Relaxed structures: BaCaZn2Ge2

Films of BaCaZn2Ge2 with (11-20) faces were cut to different thicknesses. Each has the bulk's composition, and bare surfaces. Indices refer to the conventional cell of the ordered crystal (P-3m1). The in-plane lattice was held at the bulk's, and all atoms relaxed.

BaCaZn2Ge2 (P-3m1), relaxed in PBEsol (GPAW):
{"group": "P-3m1", "cell": {"a": 4.332, "c": 8.723}, "sites": [["Ba", "1a", 0, 0, 0], ["Ca", "1b", 0, 0, 0.5], ["Ge", "2d", "1/3", "2/3", 0.7267], ["Zn", "2d", "1/3", "2/3", 0.2845]]}

The (11-20) surface of BaCaZn2Ge2 (P-3m1), 4.3 Å film, relaxed in PBEsol (GPAW):
12
Lattice="8.7267 0 0 0 7.5029 0 0 0 15.1642" pbc="T T F"
Ca 4.363 3.751 5.781
Ge 2.607 1.334 6.561
Ge 6.119 6.169 6.561
Zn 5.264 0.99 6.702
Zn 3.463 6.513 6.702
Ba 0 3.751 7.017
Ba 0 0 8.147
Zn 3.463 2.762 8.462
Zn 5.264 4.741 8.462
Ge 6.119 2.417 8.603
Ge 2.607 5.086 8.603
Ca 4.363 0 9.384

The (11-20) surface of BaCaZn2Ge2 (P-3m1), 6.5 Å film, relaxed in PBEsol (GPAW):
18
Lattice="8.7267 0 0 0 7.5029 0 0 0 17.3285" pbc="T T F"
Ge 2.725 1.381 6.322
Ge 6.002 6.122 6.322
Zn 5.608 1.046 6.431
Ba 0 3.751 6.359
Zn 3.118 6.457 6.431
Ca 4.363 3.751 6.671
Ba 0 0 8.664
Ca 4.363 0 8.664
Zn 2.426 2.368 8.664
Ge 6.524 2.557 8.664
Ge 2.203 4.946 8.664
Zn 6.3 5.135 8.664
Ca 4.363 3.751 10.657
Zn 5.608 1.046 10.898
Zn 3.118 6.457 10.898
Ge 2.725 1.381 11.006
Ba 0 3.751 10.969
Ge 6.002 6.122 11.006

The (11-20) surface of BaCaZn2Ge2 (P-3m1), 8.7 Å film, relaxed in PBEsol (GPAW):
24
Lattice="8.7267 0 0 0 7.5029 0 0 0 19.4927" pbc="T T F"
Ba 0 3.751 6.346
Ge 2.754 1.343 6.467
Ge 5.972 6.16 6.467
Zn 5.465 1.018 6.691
Ca 4.363 3.751 6.715
Zn 3.262 6.485 6.691
Ba 0 0 8.302
Ge 6.549 2.521 8.549
Ge 2.178 4.981 8.549
Zn 2.273 2.436 8.69
Zn 6.453 5.067 8.69
Ca 4.363 0 9.136
Ca 4.363 3.751 10.357
Zn 6.453 1.316 10.802
Zn 2.273 6.187 10.802
Ge 2.178 1.23 10.944
Ge 6.549 6.273 10.944
Ba 0 3.751 11.191
Ca 4.363 0 12.778
Zn 3.262 2.733 12.802
Zn 5.465 4.769 12.802
Ge 5.972 2.409 13.026
Ge 2.754 5.094 13.026
Ba 0 0 13.147
